Relaxed structures: PtNiSi2

A uniaxial stress strained PtNiSi2 along [010]. Positive strain is tensile. Indices refer to the conventional cell of the ordered crystal (Pmc21). The atoms and the rest of the lattice relaxed, so that the only stress is the imposed one.

PtNiSi2 (Pmc21), +1.2% uniaxial strain along [010], relaxed in r2SCAN (VASP):
{"group": "Pmc2_1", "cell": {"a": 3.429, "b": 5.882, "c": 5.365}, "sites": [["Ni", "2a", 0, 0.05, 0.5038], ["Pt", "2b", 0.5, 0.4324, 0.5015], ["Si", "2a", 0, 0.309, 0.1761], ["Si", "2b", 0.5, 0.149, 0.8186]]}

PtNiSi2 (Pmc21), +1.2% uniaxial strain along [010], relaxed in PBEsol (VASP):
{"group": "Pmc2_1", "cell": {"a": 3.424, "b": 5.849, "c": 5.346}, "sites": [["Ni", "2a", 0, 0.0527, 0.5065], ["Pt", "2b", 0.5, 0.4313, 0.4998], ["Si", "2a", 0, 0.31, 0.1754], ["Si", "2b", 0.5, 0.146, 0.8183]]}

PtNiSi2 (Pmc21), +2.4% uniaxial strain along [010], relaxed in r2SCAN (VASP):
{"group": "Pmc2_1", "cell": {"a": 3.416, "b": 5.951, "c": 5.346}, "sites": [["Ni", "2a", 0, 0.0487, 0.5039], ["Pt", "2b", 0.5, 0.4332, 0.5019], ["Si", "2a", 0, 0.3079, 0.1768], ["Si", "2b", 0.5, 0.1502, 0.8175]]}

PtNiSi2 (Pmc21), +2.4% uniaxial strain along [010], relaxed in PBEsol (VASP):
{"group": "Pmc2_1", "cell": {"a": 3.408, "b": 5.918, "c": 5.331}, "sites": [["Ni", "2a", 0, 0.0515, 0.5063], ["Pt", "2b", 0.5, 0.4319, 0.5003], ["Si", "2a", 0, 0.3087, 0.176], ["Si", "2b", 0.5, 0.1474, 0.8173]]}

PtNiSi2 (Pmc21), +3.6% uniaxial strain along [010], relaxed in r2SCAN (VASP):
{"group": "Pmc2_1", "cell": {"a": 3.404, "b": 6.021, "c": 5.327}, "sites": [["Ni", "2a", 0, 0.0472, 0.5039], ["Pt", "2b", 0.5, 0.4338, 0.5022], ["Si", "2a", 0, 0.3069, 0.1776], ["Si", "2b", 0.5, 0.1514, 0.8163]]}

PtNiSi2 (Pmc21), +3.6% uniaxial strain along [010], relaxed in PBEsol (VASP):
{"group": "Pmc2_1", "cell": {"a": 3.393, "b": 5.987, "c": 5.316}, "sites": [["Ni", "2a", 0, 0.0501, 0.5061], ["Pt", "2b", 0.5, 0.4326, 0.501], ["Si", "2a", 0, 0.3076, 0.1768], ["Si", "2b", 0.5, 0.1487, 0.8161]]}

PtNiSi2 (Pmc21), +3.6% uniaxial strain along [010], other dimensions held, relaxed in r2SCAN (VASP):
{"group": "Pmc2_1", "cell": {"a": 3.444, "b": 6.021, "c": 5.382}, "sites": [["Ni", "2a", 0, 0.046, 0.5022], ["Pt", "2b", 0.5, 0.4341, 0.5032], ["Si", "2a", 0, 0.3087, 0.1788], ["Si", "2b", 0.5, 0.1513, 0.8157]]}

PtNiSi2 (Pmc21), +3.6% uniaxial strain along [010], other dimensions held, relaxed in PBEsol (VASP):
{"group": "Pmc2_1", "cell": {"a": 3.441, "b": 5.987, "c": 5.361}, "sites": [["Ni", "2a", 0, 0.0489, 0.5048], ["Pt", "2b", 0.5, 0.4328, 0.5017], ["Si", "2a", 0, 0.3097, 0.178], ["Si", "2b", 0.5, 0.1481, 0.8155]]}
